Tetragonal BeCdSnO4 from first principles

BeCdSnO4 was modelled from BeCdGeO4 (I-4) by replacing Ge by Sn, then rearranging the Sn and Cd atoms into a pattern of space group P-421m.

Method
HSE06: hybrid DFT (VASP), gave the structure
r2SCAN: meta-GGA DFT (VASP), relaxed for itself

Computing times, on virtual CPUs of a shared Intel Xeon server
Method | k-points | One run
HSE06 (VASP) | 4×4×3 | 12 min on 16 CPUs
r2SCAN (VASP) | 5×5×4 | 4 min on 1 CPU
r2SCAN+rVV10 (VASP) | 5×5×4 | 5.5 min on 1 CPU
mTASK (VASP) | 5×5×4 | 17 min on 1 CPU
PBE0 (VASP) | 3×3×2 | 2.8 min on 8 CPUs
One run is the wall time to compute the 14-atom cell from scratch, at fixed geometry with those k-points, plus any analysis of its bands, orbitals and charges, which differs between methods. Semilocal runs correct the energies, forces and stresses of HSE06 (VASP) for a coarse k-mesh, and a single run's time leaves them out.

A machine-learned potential finds that this structure, once disturbed, distorts and gains at least 173 meV per atom.

Properties
Band gap (eV): HSE06 gives 2.03, r2SCAN gives 1.09
Formation energy (eV/atom): HSE06 gives −1.604, r2SCAN gives −1.743
Volume per atom (Å³): HSE06 gives 12.69, r2SCAN gives 12.67
Harmonic-mean electron mass (m_e): r2SCAN gives 0.188

In HSE06 the gap is direct in this ordered cell; the valence edge is mainly O p. PBE0 typically makes a semiconductor's gap 0.5 eV too wide. The hybrid PBE0 in the program VASP disagrees on the band gap, giving 2.73 eV. PBEsol in the program VASP disagrees on the band gap, giving 0.55 eV.

Stability
At 0 K, the machine-learned potential MACE-MPA-0 finds it unstable, with imaginary vibration at the zone centre (down to 131i cm⁻¹). In HSE06 another ordering, of space group I-4, lies 154 meV/atom lower.

Structure
The crystal is tetragonal (P-421m). Its primitive cell in fractional coordinates:
a, b, c = 5.024, 5.024, 7.037 Å; α, β, γ = 90°, 90°, 90°
Be 0 0.5 0.7406
Be 0.5 0 0.2594
O 0.8001 0.3001 0.6101
O 0.2918 0.7918 0.1838
O 0.2082 0.2918 0.8162
O 0.6999 0.8001 0.3899
O 0.7082 0.2082 0.1838
O 0.1999 0.6999 0.6101
O 0.3001 0.1999 0.3899
O 0.7918 0.7082 0.8162
Sn 0 0 0.5
Sn 0.5 0.5 0.5
Cd 0.5 0.5 0
Cd 0 0 0